Relaxed structures: MgCd8

In MgCd8, a fraction x of the Cd atoms was replaced by Ga. Every composition used one cell of 9 atoms with 8 of these sites, and the atoms and the lattice relaxed.

MgCd8 (I4/mmm), relaxed in PBEsol (our DFT code):
{"group": "I4/mmm", "cell": {"a": 9.279, "c": 4.351}, "sites": [["Cd", "8h", 0.1662, 0.1662, 0.5], ["Cd", "8i", 0, 0.3332, 0], ["Mg", "2a", 0, 0, 0]]}

MgCd8 (I4/mmm), relaxed in vdW-DF3-opt2 (Quantum ESPRESSO):
{"group": "I4/mmm", "cell": {"a": 9.366, "c": 4.39}, "sites": [["Cd", "8h", 0.1654, 0.1654, 0.5], ["Cd", "8i", 0, 0.3326, 0], ["Mg", "2a", 0, 0, 0]]}

MgCd8 (I4/mmm), relaxed in HISS (our DFT code):
{"group": "I4/mmm", "cell": {"a": 9.42, "c": 4.417}, "sites": [["Cd", "8h", 0.1659, 0.1659, 0.5], ["Cd", "8i", 0, 0.3333, 0], ["Mg", "2a", 0, 0, 0]]}

MgCd7Ga (Fmm2), relaxed in r2SCAN (our DFT code):
{"group": "Fmm2", "cell": {"a": 4.384, "b": 13.175, "c": 13.165}, "sites": [["Cd", "4a", 0, 0, 0.6663], ["Cd", "8c", 0, 0.1639, 0.1676], ["Cd", "8c", 0, 0.1656, 0.8328], ["Cd", "8c", 0, 0.1662, 0.5005], ["Ga", "4a", 0, 0, 0.3372], ["Mg", "4a", 0, 0, 0.9949]]}

MgCd7Ga (Fmm2), relaxed in HSE06 (our DFT code):
{"group": "Fmm2", "cell": {"a": 4.427, "b": 13.291, "c": 13.281}, "sites": [["Cd", "4a", 0, 0, 0.6663], ["Cd", "8c", 0, 0.1642, 0.1674], ["Cd", "8c", 0, 0.1656, 0.8331], ["Cd", "8c", 0, 0.166, 0.5004], ["Ga", "4a", 0, 0, 0.3364], ["Mg", "4a", 0, 0, 0.9954]]}

MgCd7Ga (Fmm2), relaxed in HISS (our DFT code):
{"group": "Fmm2", "cell": {"a": 4.408, "b": 13.238, "c": 13.208}, "sites": [["Cd", "4a", 0, 0, 0.667], ["Cd", "8c", 0, 0.1643, 0.1675], ["Cd", "8c", 0, 0.1659, 0.8328], ["Cd", "8c", 0, 0.1662, 0.5005], ["Ga", "4a", 0, 0, 0.3361], ["Mg", "4a", 0, 0, 0.9952]]}

MgCd3Ga5 (Fmm2), relaxed in vdW-DF3-opt2 (Quantum ESPRESSO):
{"group": "Fmm2", "cell": {"a": 4.225, "b": 12.986, "c": 12.987}, "sites": [["Cd", "4a", 0, 0, 0.67], ["Cd", "8c", 0, 0.1673, 0.8332], ["Ga", "4a", 0, 0, 0.3382], ["Ga", "8c", 0, 0.1662, 0.502], ["Ga", "8c", 0, 0.17, 0.1599], ["Mg", "4a", 0, 0, 0.0015]]}

MgCd3Ga5 (Fmm2), relaxed in HSE06 (our DFT code):
{"group": "Fmm2", "cell": {"a": 4.287, "b": 12.988, "c": 12.959}, "sites": [["Cd", "4a", 0, 0, 0.6697], ["Cd", "8c", 0, 0.1679, 0.8332], ["Ga", "4a", 0, 0, 0.3378], ["Ga", "8c", 0, 0.1666, 0.5027], ["Ga", "8c", 0, 0.1703, 0.1597], ["Mg", "4a", 0, 0, 0.0013]]}

MgCd3Ga5 (Fmm2), relaxed in HISS (our DFT code):
{"group": "Fmm2", "cell": {"a": 4.277, "b": 12.948, "c": 12.844}, "sites": [["Cd", "4a", 0, 0, 0.6705], ["Cd", "8c", 0, 0.1685, 0.8332], ["Ga", "4a", 0, 0, 0.3375], ["Ga", "8c", 0, 0.1664, 0.5028], ["Ga", "8c", 0, 0.1707, 0.1594], ["Mg", "4a", 0, 0, 0.0012]]}

MgCdGa7 (Imm2), relaxed in r2SCAN (our DFT code):
{"group": "Imm2", "cell": {"a": 4.1, "b": 9.05, "c": 8.946}, "sites": [["Cd", "2a", 0, 0, 0.6633], ["Ga", "2a", 0, 0, 0.3318], ["Ga", "4d", 0, 0.3293, 0.9937], ["Ga", "4d", 0, 0.3312, 0.671], ["Ga", "4d", 0, 0.3331, 0.335], ["Mg", "2a", 0, 0, 0.0055]]}

MgCdGa7 (Imm2), relaxed in HSE06 (our DFT code):
{"group": "Imm2", "cell": {"a": 4.156, "b": 9.11, "c": 9.03}, "sites": [["Cd", "2a", 0, 0, 0.6651], ["Ga", "2a", 0, 0, 0.3316], ["Ga", "4d", 0, 0.331, 0.995], ["Ga", "4d", 0, 0.3318, 0.6697], ["Ga", "4d", 0, 0.3322, 0.3348], ["Mg", "2a", 0, 0, 0.0042]]}

MgCdGa7 (Imm2), relaxed in HISS (our DFT code):
{"group": "Imm2", "cell": {"a": 4.125, "b": 9.079, "c": 8.989}, "sites": [["Cd", "2a", 0, 0, 0.6639], ["Ga", "2a", 0, 0, 0.3317], ["Ga", "4d", 0, 0.3305, 0.9943], ["Ga", "4d", 0, 0.3308, 0.6706], ["Ga", "4d", 0, 0.3327, 0.3346], ["Mg", "2a", 0, 0, 0.0052]]}

MgGa8 (I4/mmm), relaxed in vdW-DF3-opt2 (Quantum ESPRESSO):
{"group": "I4/mmm", "cell": {"a": 9.047, "c": 4.064}, "sites": [["Ga", "8h", 0.1684, 0.1684, 0.5], ["Ga", "8i", 0, 0.3338, 0], ["Mg", "2a", 0, 0, 0]]}

MgGa8 (I4/mmm), relaxed in r2SCAN (our DFT code):
{"group": "I4/mmm", "cell": {"a": 8.967, "c": 4.007}, "sites": [["Ga", "8h", 0.1699, 0.1699, 0.5], ["Ga", "8i", 0, 0.3346, 0], ["Mg", "2a", 0, 0, 0]]}

MgGa8 (I4/mmm), relaxed in HSE06 (our DFT code):
{"group": "I4/mmm", "cell": {"a": 9.054, "c": 4.056}, "sites": [["Ga", "8h", 0.1695, 0.1695, 0.5], ["Ga", "8i", 0, 0.3344, 0], ["Mg", "2a", 0, 0, 0]]}

MgGa8 (I4/mmm), relaxed in HISS (our DFT code):
{"group": "I4/mmm", "cell": {"a": 9.01, "c": 4.027}, "sites": [["Ga", "8h", 0.17, 0.17, 0.5], ["Ga", "8i", 0, 0.3348, 0], ["Mg", "2a", 0, 0, 0]]}
